Al4Se5O (C2)

This crystal was derived from V2O3 (C2/c) by replacing V by Al, then replacing 83.3% of the O by Se in an ordered pattern.

How was it computed?
Our DFT code relaxed the cell in r2SCAN, with our DFT code's soft PAW datasets, plane waves to 500 eV, Gaussian smearing of 0.02 eV. That geometry also served for the hybrid HSE06 (VASP). A copy was also relaxed with PBEsol (our DFT code).

Computing times, on virtual CPUs of a shared AMD EPYC server
Method | k-points | One run
r2SCAN (our DFT code) | 6×6×6 | 1.9 min on 1 CPU
PBEsol (our DFT code) | 6×6×6 | 76 s on 1 CPU
r2SCAN+D3(BJ)-ATM (our DFT code) | 6×6×6 | 95 s on 1 CPU
HSE06 (VASP) | 3×3×3 | not given
One run is the wall time to compute the 10-atom cell from scratch, at fixed geometry with those k-points, plus any analysis of its bands, orbitals and charges, which differs between methods.

What does the calculation predict?
Property | Method and value
Band gap (eV) | r2SCAN gives 1.64, HSE06 gives 1.90, PBEsol gives 0.97
Formation energy (eV/atom) | r2SCAN gives −1.151, PBEsol gives −1.025
Volume per atom (Å³) | r2SCAN gives 19.39, PBEsol gives 19.08
Mean static permittivity | r2SCAN gives 16.6
Bulk modulus (GPa) | PBEsol gives 67

In r2SCAN the gap is nearly direct; the valence edge is mainly Se p; the conduction edge is mainly Al s and Se s.

What is known of its stability?
At 0 K, r2SCAN finds no imaginary vibration at the zone centre. Its r2SCAN energy of mixing from Al2O3 and Al2Se3 in the R-3c structure is +168 meV/atom.

Where are the atoms?
data_Al4Se5O
_symmetry_space_group_name_H-M 'C2'
_symmetry_Int_Tables_number 5
_cell_length_a 10.461
_cell_length_b 6.545
_cell_length_c 6.442
_cell_angle_alpha 90
_cell_angle_beta 118.43
_cell_angle_gamma 90
loop_
_atom_site_label
_atom_site_fract_x
_atom_site_fract_y
_atom_site_fract_z
Se1 0.1572 0.1111 0.016
Se2 0.3448 0.3882 0.5068
O1 0 0.3596 0.5
Se3 0 0.5538 0
Al1 0.3946 0.2836 0.1799
Al2 0.0758 0.2605 0.3327